Relaxed structures: TaIrSi

In TaIrSi, every Si atom was replaced by V or Ni. Each began in the structure of TaIrSi, and the atoms and the lattice relaxed within its symmetry.

TaIrNi (Pnma), held on the lattice of TaIrSi, relaxed in PBEsol:
{"group": "Pnma", "cell": {"a": 6.367, "b": 3.776, "c": 7.256}, "sites": [["Ir", "4c", 0.1423, 0.75, 0.0602], ["Ni", "4c", 0.2457, 0.25, 0.8718], ["Ta", "4c", 0.0359, 0.75, 0.6741]]}
